Crystal record: YScInGaN4 (P2/m)

This crystal was modelled from YScAl2N4 (P2/m; itself made from ScN by substitution) by replacing Al by In, then replacing 50% of the In by Ga in an ordered pattern.

Structure relaxed by LDA in the program VASP. Also run on that structure: G0W0@PBE (VASP). Relaxed separately: the machine-learned potential SevenNet-l3i5.

Computing times, on virtual CPUs of a shared server
Method | k-points | One run
LDA (VASP) | 5×8×5 | not given
r2SCAN (GPAW) | 5×8×5 | 12 min on 6 CPUs
PBE0 (VASP) | 3×4×3 | not given
G0W0@PBE (VASP) | 2×4×2 | not given
SevenNet-l3i5 | n/a | under 1 s on 1 CPU
One run is the wall time to compute the 8-atom cell from scratch, at fixed geometry with those k-points, plus any analysis of its bands, orbitals and charges, which differs between methods.

A machine-learned potential finds that this structure, once disturbed, distorts and gains at least 20 meV per atom. The G0W0@PBE k-mesh misses a band edge, which was reached by a step of 0.15 eV along the LDA bands.

The crystal is monoclinic (P2/m). Its primitive cell in extended XYZ format, in Å:
8
Lattice="0 5.4432 0.0546 3.2515 0 0 0 -1.9118 -5.3108" pbc="T T T"
N 0 -0.072 -3.994
N 0 3.603 -1.263
N 1.626 0.916 -1.332
N 1.626 2.615 -3.924
Ga 0 1.766 -2.628
In 1.626 2.722 0.027
Sc 0 0 0
Y 1.626 -0.956 -2.655

At 0 K, LDA finds it unstable, with imaginary vibration at the zone centre (down to 73i cm⁻¹).

Property | LDA | G0W0@PBE | SevenNet-l3i5
Band gap (eV) | 1.45 | 2.58 | n/a
Formation energy (eV/atom) | −1.085 | n/a | −0.795
Volume per atom (Å³) | 11.71 | n/a | 12.45
Bulk modulus (GPa) | 200 | n/a | 189
Harmonic-mean electron mass (m_e) | 0.467 | n/a | n/a

In LDA the gap is indirect; the valence edge is mainly N p; the conduction edge is mainly Sc d. The hybrid PBE0 in the program VASP disagrees on the band gap, giving 3.52 eV.